Relaxed structures: TiWCN

In TiWCN, every W atom was replaced by Mo or Ta. Each began in the structure of TiWCN, and the atoms and the lattice relaxed within its symmetry.

TiTaCN (R3m), relaxed in PBE (VASP):
{"group": "R3m", "cell": {"a": 3.094, "c": 15.223}, "sites": [["C", "3a", 0, 0, 0.0021], ["N", "3a", 0, 0, 0.4992], ["Ta", "3a", 0, 0, 0.2529], ["Ti", "3a", 0, 0, 0.7458]]}

TiTaCN (R3m), held on the lattice of TiWCN, relaxed in PBE (VASP):
{"group": "R3m", "cell": {"a": 3.055, "c": 15.108}, "sites": [["C", "3a", 0, 0, 0.0026], ["N", "3a", 0, 0, 0.4986], ["Ta", "3a", 0, 0, 0.2527], ["Ti", "3a", 0, 0, 0.7462]]}
